Relaxed structures: FePS3

In FePS3, every S atom was replaced by O, Se or Te. Each began in the structure of FePS3, and the atoms and the lattice relaxed within its symmetry.

FePS3 (C2/m), spin-polarized, not the ground state, relaxed in r2SCAN+rVV10 (VASP):
{"group": "C2/m", "cell": {"a": 5.871, "b": 10.319, "c": 6.663, "beta": 106.85}, "sites": [["Fe", "4g", 0, 0.3228, 0], ["P", "4i", 0.0519, 0, 0.1711], ["S", "4i", 0.2395, 0.5, 0.2399], ["S", "8j", 0.2454, 0.1661, 0.2488]]}

FePS3 (C2/m), spin-polarized, not the ground state, relaxed in vdW-DF-C09 (SIESTA):
{"group": "C2/m", "cell": {"a": 5.857, "b": 10.256, "c": 6.426, "beta": 107.62}, "sites": [["Fe", "4g", 0, 0.322, 0], ["P", "4i", 0.0553, 0, 0.1804], ["S", "4i", 0.2289, 0.5, 0.2435], ["S", "8j", 0.2464, 0.3274, 0.7454]]}

FePTe3 (C2/m), relaxed in rev-vdW-DF2 (VASP):
{"group": "C2/m", "cell": {"a": 6.731, "b": 11.699, "c": 6.561, "beta": 109.65}, "sites": [["Fe", "4g", 0, 0.3338, 0], ["P", "4i", 0.0587, 0, 0.1776], ["Te", "4i", 0.1919, 0.5, 0.2403], ["Te", "8j", 0.2283, 0.3052, 0.7629]]}

FePTe3 (C2/m), relaxed in r2SCAN+rVV10 (VASP) (doubtful: it relaxed to a cell whose proportions differ from the given one's by over 8%):
{"group": "C2/m", "cell": {"a": 6.622, "b": 11.466, "c": 7.005, "beta": 108.24}, "sites": [["Fe", "4g", 0, 0.3334, 0], ["P", "4i", 0.054, 0, 0.1618], ["Te", "4i", 0.1987, 0.5, 0.23], ["Te", "8j", 0.2354, 0.3107, 0.7725]]}

FePTe3 (C2/m), relaxed in vdW-DF-C09 (SIESTA):
{"group": "C2/m", "cell": {"a": 6.756, "b": 11.772, "c": 6.49, "beta": 109.69}, "sites": [["Fe", "4g", 0, 0.334, 0], ["P", "4i", 0.0598, 0, 0.1827], ["Te", "4i", 0.1888, 0.5, 0.2447], ["Te", "8j", 0.2269, 0.3036, 0.7593]]}

FePSe3 (C2/m), held on the lattice of FePS3, relaxed in rev-vdW-DF2 (VASP) (doubtful):
{"group": "C2/m", "cell": {"a": 5.855, "b": 10.301, "c": 6.532, "beta": 107.31}, "sites": [["Fe", "4g", 0, 0.3332, 0], ["P", "4i", 0.0588, 0, 0.1752], ["Se", "4i", 0.2016, 0.5, 0.2407], ["Se", "8j", 0.233, 0.3109, 0.7615]]}
